Computed properties of Fe3RuP4 (C2)

Fe3RuP4 was derived from RuB (Immm) by replacing B by P, then replacing 75% of the Ru by Fe in an ordered pattern.

PBEsol: plane-wave DFT, gave the structure
HSE06: hybrid DFT, relaxed for itself
PET-OMat-S: machine-learned potential, relaxed for itself

Computing times, on virtual CPUs of a shared AMD EPYC server
Method | k-points | One run
PBEsol | 9×9×7 | 70 s on 1 CPU
r2SCAN | 9×9×7 | 75 s on 1 CPU
HSE06 | 7×7×6 | 99 s on 4 CPUs
PET-OMat-S | n/a | under 1 s on 1 CPU
PBEsol+DMFT (w2dynamics) | 8×8×6 | not given
One run is the wall time to compute the 8-atom cell from scratch, at fixed geometry with those k-points, plus any analysis of its bands, orbitals and charges, which differs between methods. DMFT's k-points and times are for primitive cells, which can have fewer atoms, and one run covers its bands and all the iterations of its loop.

The properties listed below are for a state with no moment on Fe. The formation energy's elemental references include orthorhombic P. HSE06 tends to make a metal's bands too wide and its moments too large, so a GGA is often nearer to measurement. The density of states is a broadened average over interpolated bands, and can be 20% or more from the value at the Fermi level itself.

Property | Method and value
Formation energy (eV/atom) | PBEsol gives −0.463, HSE06 gives 0.078, PET-OMat-S gives −0.333
Volume per atom (Å³) | PBEsol gives 11.76, HSE06 gives 11.74, PET-OMat-S gives 12.19
Bulk modulus (GPa) | PBEsol gives 220, HSE06 gives 209, PET-OMat-S gives 188
Density of states within 0.4 eV of E_F (states/eV per atom) | PBEsol gives 0.62, HSE06 gives 0.28

It has no band gap in PBEsol, and the states at the Fermi level are mainly Fe d. It has none in HSE06 either. Dynamical mean-field theory (PBEsol+DMFT in w2dynamics; U = 6.6 eV and J = 0.82 eV on Fe d; U = 4.7 eV and J = 0.62 eV on Ru d; a static U of 2 eV on P p) describes the paramagnet at 600 K. Such results depend on U and J, and some true Mott insulators stay metals. The paramagnet is a Fermi liquid. It has a mass enhancement of 1.4 and no large unscreened d moment.

At 0 K, PBEsol finds no imaginary vibration at the zone centre, though PET-OMat-S finds it unstable, with imaginary vibration in a supercell of 64 atoms (down to 30i cm⁻¹). Its PBEsol energy of mixing from RuP and FeP in the Immm structure is +30 meV/atom.

The crystal is monoclinic (C2). Its primitive cell in extended XYZ format, in Å:
8
Lattice="-1.5255 2.4019 3.2097 1.5255 -2.4019 3.2097 3.0527 4.8049 0" pbc="T T T"
P 1.57 -1.179 3.268
P 1.495 3.593 3.157
P 1.557 1.211 3.157
P 1.483 5.983 3.268
Fe 0 0 1.937
Fe 1.526 2.402 5.112
Fe 1.526 2.402 1.244
Ru 0 0 4.533